Relaxed structures: ZrWN2

One point defect at a time was put into ZrWN2: N vacancy (next to 2 W and 3 Zr); N vacancy (next to 3 W and 2 Zr); Zr interstitial. The perfect cell has 32 atoms. Its lattice was held, and the atoms relaxed.

A neutral N vacancy (next to 2 W and 3 Zr) in ZrWN2 (P-6m2), 32-atom cell, relaxed in PBEsol (VASP):
{"group": "P-6m2", "cell": {"a": 7.282, "c": 8.759}, "sites": [["N", "1a", 0, 0, 0], ["N", "2i", "2/3", "1/3", 0.2507], ["N", "3j", 0.0007, 0.5004, 0], ["N", "3k", 0.0129, 0.5064, 0.5], ["N", "6n", 0.1666, 0.3332, 0.2504], ["W", "2g", 0, 0, 0.243], ["W", "6n", 0.5017, 0.0035, 0.2526], ["Zr", "1e", "2/3", "1/3", 0], ["Zr", "1f", "2/3", "1/3", 0.5], ["Zr", "3j", 0.1669, 0.3339, 0], ["Zr", "3k", 0.1539, 0.3078, 0.5]]}

A neutral Zr interstitial in ZrWN2 (P-6m2), 32-atom cell, relaxed in PBEsol (VASP):
{"group": "P3m1", "cell": {"a": 7.282, "c": 8.759}, "sites": [["N", "1a", 0, 0, 0.231], ["N", "1a", 0, 0, 0.7175], ["N", "1b", "1/3", "2/3", 0.4697], ["N", "1b", "1/3", "2/3", 0.9757], ["N", "3d", 0.3338, 0.1669, 0.9559], ["N", "3d", 0.3493, 0.1747, 0.4588], ["N", "3d", 0.5001, 0.0001, 0.2302], ["N", "3d", 0.5018, 0.0036, 0.7309], ["W", "1b", "1/3", "2/3", 0.2153], ["W", "1b", "1/3", "2/3", 0.7312], ["W", "3d", 0.3012, 0.1506, 0.1901], ["W", "3d", 0.3309, 0.1654, 0.717], ["Zr", "1a", 0, 0, 0.476], ["Zr", "1a", 0, 0, 0.9565], ["Zr", "1c", "2/3", "1/3", 0.3219], ["Zr", "3d", 0.02, 0.51, 0.4899], ["Zr", "3d", 0.5002, 0.0003, 0.9769]]}
